Tetragonal WAsO4 from first principles

WAsO4 was built from WBiO4 (I41/a) by replacing Bi by As.

Method
We optimised the atoms and lattice with plane-wave PBEsol in VASP, keeping the symmetry. For comparison we relaxed it with the machine-learned potential PET-OMat-S.

Computing times, on virtual CPUs of a shared server
Method | k-points | One run
PBEsol (VASP) | 9×9×9 | 2.9 min on 4 CPUs
PET-OMat-S | n/a | under 1 s on 1 CPU
One run is the wall time to compute the 12-atom cell from scratch, at fixed geometry with those k-points, plus any analysis of its bands, orbitals and charges, which differs between methods.

A machine-learned potential finds that this structure, once disturbed, distorts and gains at least 48 meV per atom. The density of states is a broadened average over interpolated bands, and can be 20% or more from the value at the Fermi level itself.

Structure
The crystal is tetragonal (I41/a). Its primitive cell in extended XYZ format, in Å:
12
Lattice="-2.515 2.515 5.2689 2.515 -2.515 5.2689 2.515 2.515 -5.2689" pbc="T T T"
O 1.241 1.002 0.976
O 1.274 1.513 6.245
O 1.002 3.789 -0.976
O 1.513 -1.274 4.293
O 1.002 1.274 3.611
O 1.513 1.241 -1.658
O 1.274 -1.002 6.927
O 1.241 3.517 1.658
W 0 2.515 2.634
W 0 0 0
As 2.515 0 2.634
As 0 0 5.269

Stability
At 0 K, PET-OMat-S finds it unstable against strain.

Properties
Formation energy (eV/atom): PBEsol gives −1.440
Volume per atom (Å³): PBEsol gives 11.11, PET-OMat-S gives 11.05
Density of states within 0.4 eV of E_F (states/eV per atom): PBEsol gives 0.41

It has no band gap in PBEsol, and the states at the Fermi level are mainly W d.